Relaxed structures: Ti3Ta2Si3

In Ti3Ta2Si3, one Si atom in 12 (site 3 of 3) was replaced by Al, As or Sb. All runs used one cell of 32 atoms, in which the atoms and the lattice relaxed.

Al substituting for Si (site 3 of 3) in Ti3Ta2Si3 (Ama2), 1 in 12, relaxed in r2SCAN:
32
Lattice="0 -7.5306 0.044 5.1647 3.7275 6.4512 -5.1647 3.7275 6.4512" pbc="T T T"
Ta -1.291 -0.976 1.665
Ta -0.001 -3.788 2.182
Si 1.283 -1.483 2.562
Si -1.291 1.459 2.551
Si 1.351 2.231 3.917
Si -1.291 -2.302 3.987
Ti 2.57 -0.054 4.326
Ti -2.578 -0.021 4.294
Ti -0.005 -0.021 4.294
Ti -1.291 -4.719 4.887
Ti 1.278 -2.856 4.851
Ti 3.874 -4.666 4.986
Si -3.862 -0.849 6.437
Si 1.279 -0.849 6.437
Si -1.291 0.782 6.414
Si 3.874 0.778 6.433
Ti -1.291 -1.891 6.487
Ti 3.874 -1.879 6.501
Ti -3.869 1.831 6.464
Ti 1.286 1.831 6.464
Ta -3.92 -2.907 8.037
Ta 1.337 -2.907 8.037
Ta -1.291 2.741 8.1
Ta 2.583 -0.06 8.633
Ta -2.585 -0.013 8.618
Ta 0.002 -0.013 8.618
Si 1.3 2.244 9.013
Al -1.291 5.211 9.051
Si -1.291 1.431 10.445
Si 1.231 5.959 10.368
Ti 0.012 3.673 10.777
Ti 1.304 0.872 11.302

Al substituting for Si (site 3 of 3) in Ti3Ta2Si3 (Ama2), 1 in 12, relaxed in PBEsol:
32
Lattice="0 -7.502 0.0486 5.1345 3.7091 6.409 -5.1345 3.7091 6.409" pbc="T T T"
Ta -1.284 -0.972 1.65
Ta 0 -3.776 2.171
Si 1.276 -1.479 2.55
Si -1.284 1.453 2.54
Si 1.34 2.218 3.894
Si -1.284 -2.292 3.965
Ti 2.555 -0.056 4.296
Ti -2.563 -0.022 4.264
Ti -0.004 -0.022 4.264
Ti 1.271 -2.851 4.825
Ti -1.284 -4.696 4.872
Ti 3.851 -4.64 4.974
Si -3.838 -0.848 6.391
Si 1.271 -0.848 6.391
Si -1.284 0.771 6.369
Si 3.851 0.767 6.387
Ti -3.844 1.816 6.427
Ti 1.277 1.816 6.427
Ti -1.284 -1.885 6.45
Ti 3.851 -1.874 6.466
Ta -3.9 -2.906 7.976
Ta 1.333 -2.906 7.976
Ta -1.284 2.725 8.045
Ta 2.568 -0.066 8.58
Ta -2.569 -0.02 8.566
Ta 0.002 -0.02 8.566
Si 1.292 2.23 8.959
Al -1.284 5.184 8.996
Si 1.228 5.927 10.303
Si -1.284 1.422 10.382
Ti 0.012 3.653 10.705
Ti 1.297 0.858 11.234

As substituting for Si (site 3 of 3) in Ti3Ta2Si3 (Ama2), 1 in 12, relaxed in r2SCAN:
32
Lattice="0 -7.4843 -0.0038 5.1748 3.7455 6.4796 -5.1748 3.7455 6.4796" pbc="T T T"
Ta 1.185 -6.54 1.62
Ta 0.002 -3.73 2.15
Si 1.307 -1.463 2.562
Si -1.294 1.492 2.599
Si -1.294 -2.256 3.949
Si 1.245 2.267 3.981
Ti -2.591 -0.008 4.301
Ti 0.004 -0.008 4.301
Ti 2.582 0.009 4.306
Ti -3.87 -2.81 4.855
Ti 1.282 -2.81 4.855
Ti -1.294 2.827 4.891
Ti -1.294 -1.875 6.446
Si -3.876 -0.798 6.433
Si 1.289 -0.798 6.433
Si -1.294 0.775 6.425
Si 3.881 0.82 6.436
Ti 3.881 -1.87 6.512
Ti -3.85 1.877 6.494
Ti 1.263 1.877 6.494
Ta 1.402 -2.795 8.099
Ta -1.294 2.742 8.082
Ta 3.881 2.842 8.097
Ta -2.592 0.003 8.637
Ta 0.005 0.003 8.637
Ta 2.586 0.016 8.63
Si 1.28 2.283 9.042
As -1.294 5.174 9.002
Si -1.294 1.496 10.455
Si 1.342 6.013 10.46
Ti 0.005 3.754 10.786
Ti -1.294 -0.917 11.319

As substituting for Si (site 3 of 3) in Ti3Ta2Si3 (Ama2), 1 in 12, relaxed in PBEsol:
32
Lattice="0 -7.4511 -0.0043 5.1447 3.7293 6.4411 -5.1447 3.7293 6.4411" pbc="T T T"
Ta 1.188 -6.513 1.604
Ta 0.001 -3.715 2.138
Si 1.298 -1.457 2.551
Si -1.286 1.482 2.585
Si -1.286 -2.243 3.929
Si 1.244 2.254 3.958
Ti -2.576 -0.007 4.273
Ti 0.004 -0.007 4.273
Ti 2.568 0.01 4.277
Ti -3.848 -2.803 4.831
Ti 1.276 -2.803 4.831
Ti -1.286 -4.631 4.859
Ti -1.286 -1.868 6.416
Si -3.856 -0.79 6.388
Si 1.283 -0.79 6.388
Si -1.286 0.771 6.381
Si 3.859 0.81 6.392
Ti 3.859 -1.862 6.475
Ti -3.829 1.87 6.458
Ti 1.257 1.87 6.458
Ta 1.384 -2.783 8.045
Ta -1.286 2.74 8.028
Ta 3.859 2.828 8.042
Ta -2.577 0.004 8.586
Ta 0.005 0.004 8.586
Ta 2.571 0.015 8.579
Si 1.274 2.273 8.992
As -1.286 5.156 8.957
Si -1.286 1.493 10.394
Si 1.329 5.983 10.399
Ti 0.005 3.739 10.718
Ti -1.286 -0.91 11.255

Sb substituting for Si (site 3 of 3) in Ti3Ta2Si3 (Ama2), 1 in 12, relaxed in r2SCAN:
32
Lattice="0 -7.5594 0.0427 5.1964 3.743 6.4654 -5.1964 3.743 6.4654" pbc="T T T"
Ta 1.134 -6.655 1.593
Ta -1.299 -0.931 1.65
Ta 0 -3.793 2.177
Si 1.295 -1.484 2.567
Si -1.299 1.495 2.596
Si 1.262 2.255 3.949
Si -1.299 -2.311 3.952
Ti -2.594 -0.036 4.298
Ti -0.005 -0.036 4.298
Ti 2.568 -0.054 4.365
Ti -1.299 -4.721 4.94
Ti -3.875 -2.861 4.86
Ti 1.277 -2.861 4.86
Ti 3.897 -4.661 5.017
Ti -1.299 -1.891 6.403
Si -1.299 0.742 6.407
Ti 3.897 -1.881 6.54
Si -3.87 -0.854 6.454
Si 1.272 -0.854 6.454
Si 3.897 0.797 6.457
Ti -3.86 1.835 6.482
Ti 1.262 1.835 6.482
Ta 1.465 -2.912 8.058
Ta -1.299 2.637 8.085
Ta -2.611 0.008 8.642
Ta 0.013 0.008 8.642
Ta 2.598 -0.05 8.642
Si 1.304 2.259 9.033
Sb -1.299 5.178 9.014
Si 1.337 5.998 10.414
Si -1.299 1.448 10.485
Ti 0.03 3.689 10.831

Sb substituting for Si (site 3 of 3) in Ti3Ta2Si3 (Ama2), 1 in 12, relaxed in PBEsol:
32
Lattice="0 -7.527 0.0432 5.1657 3.7262 6.4249 -5.1657 3.7262 6.4249" pbc="T T T"
Ta 1.13 -6.629 1.576
Ta -1.291 -0.928 1.634
Ta 0 -3.779 2.164
Si 1.287 -1.478 2.554
Si -1.291 1.487 2.583
Si -1.291 -2.3 3.93
Si 1.258 2.243 3.927
Ti 2.552 -0.053 4.336
Ti -2.579 -0.036 4.268
Ti -0.004 -0.036 4.268
Ti -3.851 -2.851 4.833
Ti 1.268 -2.851 4.833
Ti -1.291 -4.696 4.917
Ti 3.874 -4.634 4.999
Ti -1.291 -1.889 6.371
Si -3.846 -0.849 6.408
Si 1.263 -0.849 6.408
Si -1.291 0.732 6.361
Si 3.874 0.788 6.411
Ti -3.835 1.822 6.445
Ti 1.252 1.822 6.445
Ti 3.874 -1.873 6.502
Ta 1.453 -2.902 8.001
Ta -1.291 2.632 8.024
Ta 2.583 -0.053 8.589
Ta -2.596 0.008 8.59
Ta 0.013 0.008 8.59
Si 1.296 2.248 8.979
Sb -1.291 5.159 8.966
Si -1.291 1.447 10.42
Si 1.325 5.969 10.352
Ti 0.031 3.673 10.761
